Monoclinic Co3PtTe4 from first principles

This crystal was modelled from Mn3PdTe4 (P2/m; itself made from MnTe by substitution) by replacing Mn by Co, then replacing Pd by Pt.

How was it computed?
We optimised the atoms and lattice with plane-wave PBE in VASP, keeping the symmetry. We then ran r2SCAN+rVV10 (VASP) and LDA (GPAW) on the result. For comparison we relaxed it with the machine-learned potential MACE-MPA-0.

Computing times, on virtual CPUs of a shared server
Method | k-points | One run
PBE (VASP) | 7×9×5 | not given
LDA (GPAW) | 7×9×5 | 8.7 min on 8 CPUs
r2SCAN+rVV10 (VASP) | 7×9×5 | not given
MACE-MPA-0 | n/a | under 1 s on 1 CPU
One run is the wall time to compute the 8-atom cell from scratch, at fixed geometry with those k-points, plus any analysis of its bands, orbitals and charges, which differs between methods.

The density of states is a broadened average over interpolated bands, and can be 20% or more from the value at the Fermi level itself. Bulk Co3PtTe4 was computed with parallel spins. At its relaxed geometry under PBE, one antiparallel start ends within 15 meV per magnetic atom, so the true order is left open.

What does the calculation predict?
Property | Method and value
Formation energy (eV/atom) | PBE gives −0.064, MACE-MPA-0 gives −0.091
Spin moment per atom (μB) | PBE gives 0.14, r2SCAN+rVV10 gives 0.46, LDA gives 0.00
Volume per atom (Å³) | PBE gives 18.87, MACE-MPA-0 gives 19.09
Bulk modulus (GPa) | MACE-MPA-0 gives 96
Density of states at E_F (states/eV per atom) | PBE gives 0.85, r2SCAN+rVV10 gives 0.65, LDA gives 0.91

It has no band gap in PBE, and the states at the Fermi level are mainly Co d.

What is known of its stability?
At 0 K, MACE-MPA-0 finds it unstable, with imaginary vibration at the zone centre (down to 48i cm⁻¹).

Where are the atoms?
The crystal is monoclinic (P2/m). Its primitive cell in extended XYZ format, in Å:
8
Lattice="0 0.1353 5.391 3.9917 0 0 0 7.0162 0.0024" pbc="T T T"
Co 0 0.068 2.696
Co 1.996 3.508 0.001
Co 1.996 3.576 2.697
Pt 0 0 0
Te 1.996 5.862 3.917
Te 1.996 1.289 1.476
Te 0 2.517 4.019
Te 0 4.634 1.375